Relaxed structures: Ir7Co

In Ir7Co, one Co atom in 4 was replaced by Al, Mn or Rh. All runs used one cell of 32 atoms, in which the atoms and the lattice relaxed.

Al substituting for Co in Ir7Co (Fm-3m), 1 in 4, spin-polarized, relaxed in r2SCAN:
{"group": "Pm-3m", "cell": {"a": 7.647}, "sites": [["Al", "1a", 0, 0, 0], ["Co", "3c", 0, 0.5, 0.5], ["Ir", "1b", 0.5, 0.5, 0.5], ["Ir", "3d", 0, 0, 0.5], ["Ir", "12i", 0, 0.2514, 0.2514], ["Ir", "12j", 0.2502, 0.2502, 0.5]]}

Al substituting for Co in Ir7Co (Fm-3m), 1 in 4, spin-polarized, relaxed in PBEsol:
{"group": "Pm-3m", "cell": {"a": 7.612}, "sites": [["Al", "1a", 0, 0, 0], ["Co", "3c", 0, 0.5, 0.5], ["Ir", "1b", 0.5, 0.5, 0.5], ["Ir", "3d", 0, 0, 0.5], ["Ir", "12i", 0, 0.2519, 0.2519], ["Ir", "12j", 0.2501, 0.2501, 0.5]]}

Al substituting for Co in Ir7Co (Fm-3m), 1 in 4, spin-polarized, relaxed in HSE06:
{"group": "Pm-3m", "cell": {"a": 7.626}, "sites": [["Al", "1a", 0, 0, 0], ["Co", "3c", 0, 0.5, 0.5], ["Ir", "1b", 0.5, 0.5, 0.5], ["Ir", "3d", 0, 0, 0.5], ["Ir", "12i", 0, 0.2499, 0.2499], ["Ir", "12j", 0.2501, 0.2501, 0.5]]}

Mn substituting for Co in Ir7Co (Fm-3m), 1 in 4, spin-polarized, relaxed in r2SCAN:
{"group": "Pm-3m", "cell": {"a": 7.651}, "sites": [["Co", "3c", 0, 0.5, 0.5], ["Ir", "1b", 0.5, 0.5, 0.5], ["Ir", "3d", 0, 0, 0.5], ["Ir", "12i", 0, 0.2517, 0.2517], ["Ir", "12j", 0.2501, 0.2501, 0.5], ["Mn", "1a", 0, 0, 0]]}

Mn substituting for Co in Ir7Co (Fm-3m), 1 in 4, spin-polarized, relaxed in PBEsol (doubtful):
{"group": "Pm-3m", "cell": {"a": 7.601}, "sites": [["Co", "3c", 0, 0.5, 0.5], ["Ir", "1b", 0.5, 0.5, 0.5], ["Ir", "3d", 0, 0, 0.5], ["Ir", "12i", 0, 0.2501, 0.2501], ["Ir", "12j", 0.25, 0.25, 0.5], ["Mn", "1a", 0, 0, 0]]}

Mn substituting for Co in Ir7Co (Fm-3m), 1 in 4, spin-polarized, relaxed in HSE06:
{"group": "Pm-3m", "cell": {"a": 7.633}, "sites": [["Co", "3c", 0, 0.5, 0.5], ["Ir", "1b", 0.5, 0.5, 0.5], ["Ir", "3d", 0, 0, 0.5], ["Ir", "12i", 0, 0.2515, 0.2515], ["Ir", "12j", 0.2501, 0.2501, 0.5], ["Mn", "1a", 0, 0, 0]]}

Rh substituting for Co in Ir7Co (Fm-3m), 1 in 4, spin-polarized, relaxed in r2SCAN:
{"group": "Pm-3m", "cell": {"a": 7.649}, "sites": [["Co", "3c", 0, 0.5, 0.5], ["Ir", "1b", 0.5, 0.5, 0.5], ["Ir", "3d", 0, 0, 0.5], ["Ir", "12i", 0, 0.2514, 0.2514], ["Ir", "12j", 0.2502, 0.2502, 0.5], ["Rh", "1a", 0, 0, 0]]}

Rh substituting for Co in Ir7Co (Fm-3m), 1 in 4, spin-polarized, relaxed in PBEsol:
{"group": "Pm-3m", "cell": {"a": 7.606}, "sites": [["Co", "3c", 0, 0.5, 0.5], ["Ir", "1b", 0.5, 0.5, 0.5], ["Ir", "3d", 0, 0, 0.5], ["Ir", "12i", 0, 0.2518, 0.2518], ["Ir", "12j", 0.2501, 0.2501, 0.5], ["Rh", "1a", 0, 0, 0]]}

Rh substituting for Co in Ir7Co (Fm-3m), 1 in 4, spin-polarized, relaxed in HSE06:
{"group": "Pm-3m", "cell": {"a": 7.628}, "sites": [["Co", "3c", 0, 0.5, 0.5], ["Ir", "1b", 0.5, 0.5, 0.5], ["Ir", "3d", 0, 0, 0.5], ["Ir", "12i", 0, 0.2496, 0.2496], ["Ir", "12j", 0.25, 0.25, 0.5], ["Rh", "1a", 0, 0, 0]]}
